Mn7HgO12 (R-3)

The starting structure is that of Mn7CdO12 (R-3), with Cd replaced by Hg.

VASP relaxed the atoms and the lattice in PBE+U, with PBE PAW potentials (O, Mn_pv, Hg), a 520 eV cutoff, Gaussian smearing of 0.05 eV, U = 3.9 eV on Mn d and 4×4×4 k-points along the computed cell's own vectors. r2SCAN was run once at that geometry, with no U, from the same starting spins. The spins are collinear and spin–orbit coupling is left out, so no moment has an orbital part. An atom's moment is the part within a sphere round it, so the atoms' moments needn't add up to the cell's. In a test, such moments on V to Ni lay typically 0.2 to 0.4 μB from measured ordered moments. In a test, a search of spin orders like the one below ended with antiparallel spins for three in four known antiferromagnets, and with parallel ones for seven in eight ferromagnets.

Computing times, on virtual CPUs of a shared Intel Xeon server
Method | k-points | Work | Runs | Total CPU time
PBE+U (VASP) | 4×4×4 | 1 cell of 20 atoms, relaxed | 7 | 2.3 h
r2SCAN (VASP) | 4×4×4 | 1 cell of 20 atoms, fixed geometry | 1 | 33 min
A total includes any relaxation, mostly from another method's geometry, and further runs for band edges, spin states, other properties or references, whose cells and meshes can differ.

In a metal, r2SCAN tends to overstate moments. The PBE+U formation energy is against the pure elements, each relaxed by the same method but with no U on Mn. It includes the fitted corrections of Wang et al. (2021) that the Materials Project uses: −0.687 eV for each O and −1.668 eV for each Mn. In a test on known compounds, such values lay typically 0.05 eV per atom from measured enthalpies, and over 0.18 in one case of ten. It doesn't show whether the crystal is stable against other compounds.

The crystal is trigonal, R-3 (No. 148, hexagonal axes), with a = 10.660 Å, c = 6.479 Å. These and the sites are of the conventional cell, and the computed one has 20 atoms.

Element | Site | Position | Spin moment in PBE+U (μB) | Spin moment in r2SCAN (μB)
O | 18f | 0.0496, 0.2781, 0.0829 | −0.08 | 0.00
O | 18f | 0.1562, 0.1452, 0.3241 | −0.08 | −0.01
Mn | 9e | 0, 1/2, 0 | 3.98 | 3.86
Mn | 9d | 0, 1/2, 1/2 | 3.88 | 3.70
Mn | 3b | 0, 0, 1/2 | 3.58 | 3.42
Hg | 3a | 0, 0, 0 | 0.05 | 0.06

Net spin moment of the 20-atom cell: PBE+U gives 27.00 μB, r2SCAN gives 26.99 μB
Formation energy: PBE+U gives −1.797 eV/atom
Volume: PBE+U gives 10.63 Å³ per atom

In PBE+U the state given has parallel spins, and no gap or one of under 0.1 eV. Its spins started with sizes of 5 μB on Mn. The crystal was first relaxed from a start with parallel spins, and two other patterns of signs were then tried at that geometry. The first state is the one given. The nearest other had antiparallel spins that don't cancel, with a net moment of 3.00 μB for this cell, and lay 64 meV per atom of Mn above it. An order that wasn't tried may lie lower. The relaxation kept the symmetry of the atoms and their starting spins. Any distortions of under 0.02 Å were then averaged out.